In3Ga3WO12 (R3)

The starting structure is that of In6WO12 (R-3), with half of the In replaced by Ga in one ordered arrangement.

How was it computed?
Quantum ESPRESSO relaxed the cell in PBEsol, with GBRV 1.5 ultrasoft PBEsol pseudopotentials, cutoffs of 50 Ry for the orbitals and 400 Ry for the density, and Gaussian smearing of 0.02 eV. That geometry also served for the hybrid HSE06@PBE (GPAW). A copy was also relaxed with the machine-learned potential PET-MAD-S 1.6+D3(BJ).

Computing times, on virtual CPUs of a shared server
Method | k-points | One run
PBEsol (Quantum ESPRESSO) | 4×4×4 | 2.8 min on 8 CPUs
mBJ (VASP) | 4×4×4 | not given
HSE06@PBE (GPAW) | 2×2×2 | not given
PET-MAD-S 1.6+D3(BJ) | n/a | under 1 s on 1 CPU
One run is the wall time to compute the 19-atom cell from scratch, at fixed geometry with those k-points, plus any analysis of its bands, orbitals and charges, which differs between methods.

Spin-orbit coupling is left out of the properties listed below, though the crystal holds W.

Where are the atoms?
data_In3Ga3WO12
_symmetry_space_group_name_H-M 'R3'
_symmetry_Int_Tables_number 146
_cell_length_a 9.308
_cell_length_b 9.308
_cell_length_c 8.572
_cell_angle_alpha 90
_cell_angle_beta 90
_cell_angle_gamma 120
loop_
_atom_site_label
_atom_site_fract_x
_atom_site_fract_y
_atom_site_fract_z
O1 0.1171 0.4264 0.2643
O2 0.1895 0.2001 0.3916
O3 0.1862 0.0405 0.1303
O4 0.4935 0.3269 0.211
Ga1 0.1258 0.4437 0.0201
In1 0.0785 0.6274 0.3126
W1 0 0 0.0106

What does the calculation predict?
Property | Method and value
Band gap (eV) | PBEsol gives 2.18, HSE06@PBE gives 3.75
Formation energy (eV/atom) | PBEsol gives −1.825
Volume per atom (Å³) | PBEsol gives 11.28, PET-MAD-S 1.6+D3(BJ) gives 11.22
Bulk modulus (GPa) | PET-MAD-S 1.6+D3(BJ) gives 167

In PBEsol the gap is indirect; the valence edge is mainly O p; the conduction edge is mainly Ga s, In s and O s.

What is known of its stability?
At 0 K, PET-MAD-S 1.6+D3(BJ) finds no imaginary vibration at the zone centre.